Triclinic Hf2Ti2Se3S5 from first principles

This crystal was modelled from HfZrS4 (C2/c; itself made from HfS2 by substitution) by replacing Zr by Ti, then replacing 37.5% of the S by Se in an ordered pattern.

The geometry is from r2SCAN+rVV10 (our DFT code, 500 eV cutoff). Single-point runs followed with the hybrid HSE06 (VASP). Values from rVV10 (our DFT code) follow a separate relaxation.

Computing times, on virtual CPUs of a shared AMD EPYC server
Method | k-points | One run
r2SCAN+rVV10 (our DFT code) | 6×6×5 | 2.9 min on 2 CPUs
rVV10 (our DFT code) | 6×6×5 | 1.8 min on 2 CPUs
HISS (our DFT code) | 3×3×3 | 2 min on 2 CPUs
HSE06 (VASP) | 3×3×3 | not given
One run is the wall time to compute the 12-atom cell from scratch, at fixed geometry with those k-points, plus any analysis of its bands, orbitals and charges, which differs between methods. Semilocal runs correct the energies, forces and stresses of HISS (our DFT code) and HSE06 (VASP) for a coarse k-mesh, and a single run's time leaves them out.

The formation energy's elemental references include the S8 molecule. The HSE06 k-mesh is coarse, which can put its gap about 0.05 eV off.

Property | r2SCAN+rVV10 | HSE06 | rVV10
Band gap (eV) | 0.34 | 0.81 | 0.16
Formation energy (eV/atom) | −1.608 | n/a | −1.410
Volume per atom (Å³) | 21.99 | n/a | 22.39
Bulk modulus (GPa) | n/a | n/a | 38

In r2SCAN+rVV10 the gap is indirect; the valence edge is mainly Se p and S p; the conduction edge is mainly Ti d and Hf d. The hybrid HISS in our DFT code disagrees on the band gap, giving 1.15 eV.

At 0 K, r2SCAN+rVV10 finds no imaginary vibration at the zone centre.

data_Hf2Ti2Se3S5
_symmetry_space_group_name_H-M 'P1'
_symmetry_Int_Tables_number 1
_cell_length_a 6.186
_cell_length_b 6.944
_cell_length_c 6.967
_cell_angle_alpha 61.84
_cell_angle_beta 89.44
_cell_angle_gamma 89.5
loop_
_atom_site_label
_atom_site_fract_x
_atom_site_fract_y
_atom_site_fract_z
S1 0.5868 0.751 0.4827
S2 0.927 0.0005 0.7681
Se1 0.0776 0.0138 0.2459
S3 0.4117 0.2463 0.5122
S4 0.5754 0.2308 0.9985
S5 0.9135 0.5122 0.2496
Se2 0.0848 0.5025 0.7631
Se3 0.4268 0.7516 0.9841
Ti1 0.7492 0.8787 0.1225
Ti2 0.2501 0.122 0.8757
Hf1 0.7464 0.3698 0.6244
Hf2 0.2508 0.621 0.3731